Tetragonal ZrIr2Pd from first principles

This crystal was modelled from ZrIr2Ni (P4/mmm) by replacing Ni by Pd.

The geometry is from r2SCAN (500 eV cutoff) under symmetry constraints. Values from the hybrid HSE06 follow a separate relaxation.

Computing times, on virtual CPUs of a shared Intel Xeon server
Method | k-points | One run
r2SCAN | 10×10×11 | 61 s on 1 CPU
r2SCAN+rVV10 | 10×10×11 | 38 s on 1 CPU
HSE06 | 8×8×9 | 64 s on 4 CPUs
HSE12s | 8×8×9 | 60 s on 4 CPUs
PBEsol+DMFT (w2dynamics) | 14×14×14 | not given
One run is the wall time to compute the 4-atom cell from scratch, at fixed geometry with those k-points, plus any analysis of its bands, orbitals and charges, which differs between methods. DMFT's k-points and times are for primitive cells, which can have fewer atoms, and one run covers its bands and all the iterations of its loop.

The plasma energy is the unscreened one, from the bands' slopes on the Fermi surface, which was sampled on a fine grid of its own, and not on the k-mesh. It is not the plasmon's energy, which is shifted by transitions between bands. Among metals that have been measured, Drude fits to optical data mostly come within 10% of such values for simple and noble metals. They are up to about 40% lower for transition metals and their compounds, and lower still for strongly correlated ones. The mean over directions is a root mean square. Spin-orbit coupling can matter with Ir: in tests on metals with 5d elements, it lowered the plasma energy by 5% typically and 17% at most. The resistivity is only the part that phonons cause in a perfect, ordered crystal, by the Boltzmann equation with harmonic phonons and no thermal expansion. In tests, half of 74 compounds measured 1.1 to 2 times r2SCAN's value, or 1.2 to 2.1 times PBEsol's, in part from their defects. A quarter measured more, carbides often several times as much, and a few about a third less than was computed. Spin-orbit coupling is left out, and can matter with Ir: in tests with Ta, W, Re, Ir and Pt, leaving it out put the resistivity 4 to 36% low. The mean over directions is the inverse of the mean conductivity, and is near a polycrystal's value. HSE06 tends to make a metal's bands too wide and its moments too large, so a GGA is often nearer to measurement.

The crystal is tetragonal (P4/mmm). Its primitive cell in JSON:
{"lattice_angstrom": [[3.9945, 0.0, 0.0], [0.0, 3.9945, 0.0], [0.0, 0.0, 3.9107]], "species": ["Pd", "Zr", "Ir", "Ir"], "fractional": [[0.5, 0.5, 0.0], [0.0, 0.0, 0.0], [0.0, 0.5, 0.5], [0.5, 0.0, 0.5]]}

At 0 K, r2SCAN finds no imaginary vibration in a supercell of 144 atoms.

Method | Formation energy (eV/atom) | Volume per atom (Å³) | Resistivity from phonons at 300 K (mean over directions), in μΩ cm | Drude plasma energy (mean over directions), in eV
r2SCAN | −0.732 | 15.60 | 11.6 | 5.59
HSE06 | −0.814 | 15.40 | n/a | n/a

It has no band gap in r2SCAN, and the states at the Fermi level are mainly Ir d. It has none in HSE06 or HSE12s either. Dynamical mean-field theory (PBEsol+DMFT in w2dynamics; U = 5.1 eV and J = 0.7 eV on Pd d) describes the paramagnet at 600 K. Such results depend on U and J. The paramagnet is a Fermi liquid. It has a mass enhancement of 1.0 and no large unscreened d moment.